Relaxed structures: VPt3

In VPt3, one Pt atom in 24 was replaced by Sc, Zr or Re. All runs used one cell of 32 atoms, in which the atoms and the lattice relaxed.

Sc substituting for Pt in VPt3 (Pm-3m), 1 in 24, spin-polarized, relaxed in PBEsol:
{"group": "P4/mmm", "cell": {"a": 7.773, "c": 7.743}, "sites": [["Pt", "1b", 0, 0, 0.5], ["Pt", "1c", 0.5, 0.5, 0], ["Pt", "1d", 0.5, 0.5, 0.5], ["Pt", "2e", 0, 0.5, 0.5], ["Pt", "2f", 0, 0.5, 0], ["Pt", "8s", 0, 0.2503, 0.246], ["Pt", "8t", 0.2491, 0.5, 0.2523], ["Sc", "1a", 0, 0, 0], ["V", "4j", 0.2594, 0.2594, 0], ["V", "4k", 0.2485, 0.2485, 0.5]]}

Sc substituting for Pt in VPt3 (Pm-3m), 1 in 24, spin-polarized, relaxed in HSE06:
{"group": "P4/mmm", "cell": {"a": 7.848, "c": 7.796}, "sites": [["Pt", "1b", 0, 0, 0.5], ["Pt", "1c", 0.5, 0.5, 0], ["Pt", "1d", 0.5, 0.5, 0.5], ["Pt", "2e", 0, 0.5, 0.5], ["Pt", "2f", 0, 0.5, 0], ["Pt", "8s", 0, 0.25, 0.2446], ["Pt", "8t", 0.2492, 0.5, 0.2524], ["Sc", "1a", 0, 0, 0], ["V", "4j", 0.2601, 0.2601, 0], ["V", "4k", 0.2484, 0.2484, 0.5]]}

Zr substituting for Pt in VPt3 (Pm-3m), 1 in 24, spin-polarized, relaxed in PBEsol:
{"group": "P4/mmm", "cell": {"a": 7.782, "c": 7.762}, "sites": [["Pt", "1b", 0, 0, 0.5], ["Pt", "1c", 0.5, 0.5, 0], ["Pt", "1d", 0.5, 0.5, 0.5], ["Pt", "2e", 0, 0.5, 0.5], ["Pt", "2f", 0, 0.5, 0], ["Pt", "8s", 0, 0.2515, 0.2471], ["Pt", "8t", 0.2494, 0.5, 0.2525], ["V", "4j", 0.2602, 0.2602, 0], ["V", "4k", 0.2486, 0.2486, 0.5], ["Zr", "1a", 0, 0, 0]]}

Zr substituting for Pt in VPt3 (Pm-3m), 1 in 24, spin-polarized, relaxed in HSE06:
{"group": "P4/mmm", "cell": {"a": 7.868, "c": 7.796}, "sites": [["Pt", "1b", 0, 0, 0.5], ["Pt", "1c", 0.5, 0.5, 0], ["Pt", "1d", 0.5, 0.5, 0.5], ["Pt", "2e", 0, 0.5, 0.5], ["Pt", "2f", 0, 0.5, 0], ["Pt", "8s", 0, 0.251, 0.2441], ["Pt", "8t", 0.2495, 0.5, 0.2528], ["V", "4j", 0.262, 0.262, 0], ["V", "4k", 0.2485, 0.2485, 0.5], ["Zr", "1a", 0, 0, 0]]}

Re substituting for Pt in VPt3 (Pm-3m), 1 in 24, spin-polarized, relaxed in PBEsol:
{"group": "P4/mmm", "cell": {"a": 7.709, "c": 7.778}, "sites": [["Pt", "1b", 0, 0, 0.5], ["Pt", "1c", 0.5, 0.5, 0], ["Pt", "1d", 0.5, 0.5, 0.5], ["Pt", "2e", 0, 0.5, 0.5], ["Pt", "2f", 0, 0.5, 0], ["Pt", "8s", 0, 0.2489, 0.2471], ["Pt", "8t", 0.2499, 0.5, 0.2501], ["Re", "1a", 0, 0, 0], ["V", "4j", 0.245, 0.245, 0], ["V", "4k", 0.2501, 0.2501, 0.5]]}
